Relaxed structures: LiH

Biaxial strain was applied to LiH in the (111) plane. Positive strain is tensile. The atoms and the rest of the lattice relaxed, so that the only stress is the imposed one.

LiH (Fm-3m), -1.2% biaxial strain in the (111) plane, relaxed in PBEsol (Quantum ESPRESSO):
{"group": "R-3m", "cell": {"a": 2.781, "c": 6.902}, "sites": [["H", "3b", 0, 0, 0.5], ["Li", "3a", 0, 0, 0]]}

LiH (Fm-3m), -2.4% biaxial strain in the (111) plane, relaxed in PBEsol (Quantum ESPRESSO):
{"group": "R-3m", "cell": {"a": 2.747, "c": 6.91}, "sites": [["H", "3b", 0, 0, 0.5], ["Li", "3a", 0, 0, 0]]}

LiH (Fm-3m), -3.6% biaxial strain in the (111) plane, relaxed in PBEsol (Quantum ESPRESSO):
{"group": "R-3m", "cell": {"a": 2.713, "c": 6.917}, "sites": [["H", "3b", 0, 0, 0.5], ["Li", "3a", 0, 0, 0]]}

LiH (Fm-3m), -3.6% biaxial strain in the (111) plane, other dimensions held, relaxed in PBEsol (Quantum ESPRESSO):
{"group": "R-3m", "cell": {"a": 2.713, "c": 6.895}, "sites": [["H", "3b", 0, 0, 0.5], ["Li", "3a", 0, 0, 0]]}
